Relaxed structures: Hf3ZrSe5Te3

The amount of P in Hf3ZrSe5Te3 was varied, by putting it in place of one Se atom (site 5 of 5) in cells of 24 and 12 atoms. In each cell the atoms and the lattice relaxed.

Hf3ZrSe5Te3 (Cm), relaxed in optPBE-vdW (VASP):
{"group": "Cm", "cell": {"a": 27.49, "b": 3.867, "c": 6.687, "beta": 103.28}, "sites": [["Hf", "2a", 0.003, 0, 0.009], ["Hf", "2a", 0.0047, 0.5, 0.5193], ["Hf", "2a", 0.2482, 0.5, 0.7376], ["Se", "2a", 0.06, 0.5, 0.2343], ["Se", "2a", 0.0617, 0, 0.7355], ["Se", "2a", 0.1907, 0.5, 0.0135], ["Se", "2a", 0.3062, 0.5, 0.4632], ["Se", "2a", 0.4453, 0, 0.7919], ["Te", "2a", 0.1789, 0, 0.5074], ["Te", "2a", 0.3178, 0, 0.9662], ["Te", "2a", 0.4349, 0.5, 0.2843], ["Zr", "2a", 0.2486, 0, 0.2378]]}

Hf3ZrSe5Te3 (Cm), relaxed in LDA (GPAW):
{"group": "Cm", "cell": {"a": 25.897, "b": 3.729, "c": 6.431, "beta": 103.72}, "sites": [["Hf", "2a", 0.0034, 0, 0.0069], ["Hf", "2a", 0.0043, 0.5, 0.518], ["Hf", "2a", 0.2486, 0.5, 0.7395], ["Se", "2a", 0.0636, 0.5, 0.2381], ["Se", "2a", 0.0653, 0, 0.7367], ["Se", "2a", 0.187, 0.5, 0.0112], ["Se", "2a", 0.3102, 0.5, 0.4673], ["Se", "2a", 0.4414, 0, 0.788], ["Te", "2a", 0.1753, 0, 0.5054], ["Te", "2a", 0.3218, 0, 0.9724], ["Te", "2a", 0.4306, 0.5, 0.2769], ["Zr", "2a", 0.2485, 0, 0.2397]]}

Hf3ZrSe5Te3 (Cm), relaxed in r2SCAN+D3(BJ) (our DFT code):
{"group": "Cm", "cell": {"a": 26.888, "b": 3.834, "c": 6.637, "beta": 103.58}, "sites": [["Hf", "2a", 0.0031, 0, 0.0084], ["Hf", "2a", 0.0048, 0.5, 0.519], ["Hf", "2a", 0.2482, 0.5, 0.7381], ["Se", "2a", 0.0605, 0.5, 0.2346], ["Se", "2a", 0.0623, 0, 0.7362], ["Se", "2a", 0.1902, 0.5, 0.0129], ["Se", "2a", 0.3066, 0.5, 0.4645], ["Se", "2a", 0.4449, 0, 0.7903], ["Te", "2a", 0.1782, 0, 0.507], ["Te", "2a", 0.3184, 0, 0.9677], ["Te", "2a", 0.4344, 0.5, 0.2828], ["Zr", "2a", 0.2485, 0, 0.2384]]}

Hf3ZrSe5Te3 (Cm), relaxed in HSE06+D3(BJ) (our DFT code):
{"group": "Cm", "cell": {"a": 25.661, "b": 3.831, "c": 6.535, "beta": 104.05}, "sites": [["Hf", "2a", 0.0024, 0, 0.0068], ["Hf", "2a", 0.0046, 0.5, 0.5164], ["Hf", "2a", 0.2483, 0.5, 0.7366], ["Se", "2a", 0.0633, 0.5, 0.233], ["Se", "2a", 0.0648, 0, 0.7346], ["Se", "2a", 0.1878, 0.5, 0.0203], ["Se", "2a", 0.3102, 0.5, 0.468], ["Se", "2a", 0.4414, 0, 0.7867], ["Te", "2a", 0.1762, 0, 0.5098], ["Te", "2a", 0.3209, 0, 0.9712], ["Te", "2a", 0.4309, 0.5, 0.2797], ["Zr", "2a", 0.2491, 0, 0.2368]]}

Hf3ZrSe5Te3 (Cm), relaxed in rev-vdW-DF2 (CP2K):
{"group": "Cm", "cell": {"a": 27.011, "b": 3.84, "c": 6.609, "beta": 103.22}, "sites": [["Hf", "2a", 0.0033, 0, 0.0097], ["Hf", "2a", 0.0048, 0.5, 0.5195], ["Hf", "2a", 0.2479, 0.5, 0.7371], ["Se", "2a", 0.0616, 0.5, 0.2352], ["Se", "2a", 0.0631, 0, 0.7368], ["Se", "2a", 0.1888, 0.5, 0.0121], ["Se", "2a", 0.3076, 0.5, 0.4626], ["Se", "2a", 0.4443, 0, 0.7928], ["Te", "2a", 0.1774, 0, 0.5071], ["Te", "2a", 0.3189, 0, 0.9644], ["Te", "2a", 0.434, 0.5, 0.2855], ["Zr", "2a", 0.2483, 0, 0.2372]]}

P substituting for Se (site 5 of 5) in Hf3ZrSe5Te3 (Cm), 10% P, relaxed in rVV10 (our DFT code):
24
Lattice="0.0048 7.6996 0.0014 -1.5817 -3.8497 6.529 13.2577 -1.9167 0.0668" pbc="T T T"
Hf 0.096 3.85 0.034
Se 4.951 1.928 0.128
Se 4.95 5.784 0.129
Se 1.296 1.927 1.517
Se 1.298 5.77 1.518
Zr 6.198 0.005 1.612
Zr 6.186 3.854 1.608
Te 11.067 -1.916 1.884
Te 11.015 1.933 1.876
Se 7.438 -1.923 3.088
Se 7.436 1.931 3.089
Hf -0.647 -1.984 3.427
Te 3.863 0.004 3.355
Hf -0.644 1.98 3.428
Te 3.844 3.858 3.372
P 0.458 3.849 4.749
Se 0.561 -0.001 4.809
Hf 5.407 -1.923 4.874
Hf 5.402 1.932 4.876
Se 10.491 -3.825 5.201
Se 10.493 -0.009 5.202
Te 6.961 -3.85 6.382
Te 6.955 0.009 6.389
Hf -1.419 3.849 6.489

P substituting for Se (site 5 of 5) in Hf3ZrSe5Te3 (Cm), 10% P, relaxed in optPBE-vdW (VASP):
24
Lattice="0.0028 7.6799 0.0013 -1.5819 -3.8395 6.5036 13.5442 -1.9154 0.1333" pbc="T T T"
Hf 0.099 3.839 0.032
Se 5.1 1.92 0.162
Se 5.1 5.767 0.164
Se 1.291 1.924 1.511
Se 1.292 5.754 1.511
Zr 6.341 0.003 1.639
Zr 6.329 3.843 1.64
Te 11.354 -1.915 1.936
Te 11.304 1.925 1.926
Se 7.573 -1.92 3.115
Se 7.571 1.925 3.117
Hf -0.649 -1.976 3.409
Te 4.005 0.003 3.378
Hf -0.647 1.974 3.409
Te 3.989 3.845 3.39
P 0.451 3.839 4.728
Se 0.554 -0.001 4.785
Hf 5.547 -1.918 4.892
Hf 5.543 1.924 4.891
Se 10.787 -3.819 5.246
Se 10.788 -0.012 5.247
Te 7.098 -3.84 6.396
Te 7.092 0.006 6.4
Hf -1.42 3.839 6.466

P substituting for Se (site 5 of 5) in Hf3ZrSe5Te3 (Cm), 10% P, relaxed in r2SCAN+D3(BJ) (our DFT code):
24
Lattice="0.0049 7.6137 0.0014 -1.5715 -3.8067 6.4572 13.225 -1.8952 0.079" pbc="T T T"
Hf 0.1 3.807 0.032
Se 4.965 1.906 0.137
Se 4.965 5.72 0.138
Se 1.271 1.907 1.497
Se 1.273 5.704 1.497
Zr 6.184 0.005 1.601
Zr 6.172 3.812 1.602
Te 11.065 -1.895 1.87
Te 11.016 1.912 1.861
Se 7.393 -1.903 3.065
Se 7.392 1.91 3.067
Te 3.879 0.004 3.333
Te 3.862 3.814 3.348
Hf -0.647 -1.957 3.382
Hf -0.644 1.955 3.383
Se 0.539 -0.001 4.749
P 0.444 3.806 4.692
Hf 5.395 -1.9 4.831
Hf 5.392 1.91 4.831
Se 10.501 -3.782 5.157
Se 10.503 -0.008 5.157
Te 6.924 -3.806 6.321
Te 6.918 0.007 6.326
Hf -1.411 3.806 6.419

P substituting for Se (site 5 of 5) in Hf3ZrSe5Te3 (Cm), 10% P, relaxed in rev-vdW-DF2 (CP2K):
24
Lattice="0.0032 7.6278 0.0012 -1.5548 -3.8136 6.4551 13.2904 -1.9016 0.1269" pbc="T T T"
Hf 0.097 3.816 0.044
Se 4.959 1.905 0.142
Se 4.958 5.727 0.143
Se 1.306 1.913 1.507
Se 1.307 5.714 1.508
Zr 6.214 0.001 1.612
Zr 6.199 3.816 1.61
Te 11.122 -1.9 1.936
Te 11.068 1.914 1.926
Se 7.464 -1.909 3.078
Se 7.461 1.911 3.08
Te 3.894 0.001 3.341
Hf -0.631 -1.96 3.394
Hf -0.628 1.963 3.392
Te 3.873 3.818 3.359
P 0.479 3.815 4.709
Hf 5.436 -1.908 4.839
Se 0.577 0.001 4.766
Hf 5.433 1.911 4.84
Se 10.557 -3.792 5.212
Se 10.558 -0.008 5.213
Te 6.991 -3.815 6.328
Te 6.983 0.005 6.334
Hf -1.396 -3.814 6.43

P substituting for Se (site 5 of 5) in Hf3ZrSe5Te3 (Cm), 20% P, relaxed in rVV10 (our DFT code):
12
Lattice="-0.0007 3.8274 -0.0013 1.5429 0.002 -6.5163 -13.1485 -1.9112 -0.1134" pbc="T T T"
Se -6.743 0.003 -6.442
Se -10.286 0.005 -5.149
Zr -5.488 1.917 -4.972
Te -0.636 0 -4.741
Se -4.219 0.003 -3.495
Hf -12.203 0.003 -3.209
Te -7.823 1.917 -3.198
P -11.086 1.915 -1.921
Hf -6.247 0.002 -1.712
Se -1.2 1.914 -1.414
Hf -12.95 1.916 -0.19
Te -4.678 1.916 -0.198

P substituting for Se (site 5 of 5) in Hf3ZrSe5Te3 (Cm), 20% P, relaxed in optPBE-vdW (VASP):
12
Lattice="-0.0016 3.8184 -0.0011 1.5387 0.0013 -6.4995 -13.3517 -1.9036 -0.1699" pbc="T T T"
Se -6.842 0.002 -6.45
Se -10.496 0.008 -5.195
Zr -5.596 1.912 -4.982
Te -0.633 0 -4.736
Se -4.335 0.004 -3.509
Hf -12.41 0.007 -3.267
Te -7.926 1.912 -3.215
P -11.291 1.915 -1.979
Hf -6.353 0.002 -1.731
Se -1.188 1.91 -1.41
Hf -13.15 1.916 -0.248
Te -4.791 1.912 -0.222

P substituting for Se (site 5 of 5) in Hf3ZrSe5Te3 (Cm), 20% P, relaxed in LDA (GPAW):
12
Lattice="0.0008 3.6656 -0.0015 1.4644 0.0029 -6.2854 -12.6431 -1.8354 -0.1478" pbc="T T T"
Se -6.566 0.001 -6.243
Se -9.842 0 -4.994
Zr -5.303 1.834 -4.809
Te -0.669 0.001 -4.593
Se -4.019 0.001 -3.379
Hf -11.754 -0.002 -3.164
Te -7.598 1.834 -3.096
P -10.59 1.829 -1.894
Hf -6.011 -0.001 -1.662
Se -1.192 1.834 -1.374
Hf -12.449 1.831 -0.216
Te -4.451 1.832 -0.19

P substituting for Se (site 5 of 5) in Hf3ZrSe5Te3 (Cm), 20% P, relaxed in r2SCAN+D3(BJ) (our DFT code):
12
Lattice="-0.0009 3.7867 -0.001 1.535 0.0013 -6.4441 -13.0653 -1.8901 -0.1085" pbc="T T T"
Se -6.68 0.005 -6.359
Se -10.234 0.003 -5.1
Zr -5.456 1.898 -4.901
Te -0.61 -0.003 -4.704
Se -4.217 0.005 -3.442
Hf -12.13 0.002 -3.188
Te -7.756 1.898 -3.145
P -11.024 1.894 -1.911
Hf -6.211 0.004 -1.678
Se -1.163 1.891 -1.408
Hf -12.869 1.895 -0.188
Te -4.672 1.898 -0.183

P substituting for Se (site 5 of 5) in Hf3ZrSe5Te3 (Cm), 20% P, relaxed in rev-vdW-DF2 (CP2K):
12
Lattice="-0.0011 3.7916 -0.0011 1.5093 0.0015 -6.4481 -13.1444 -1.8917 -0.1791" pbc="T T T"
Se -6.781 0.007 -6.424
Se -10.302 0.002 -5.154
Zr -5.521 1.904 -4.966
Te -0.646 -0.003 -4.675
Se -4.238 0.008 -3.502
Hf -12.216 0.001 -3.24
Te -7.836 1.902 -3.201
P -11.088 1.897 -1.953
Hf -6.255 0.005 -1.74
Se -1.194 1.892 -1.387
Hf -12.948 1.895 -0.238
Te -4.691 1.902 -0.246
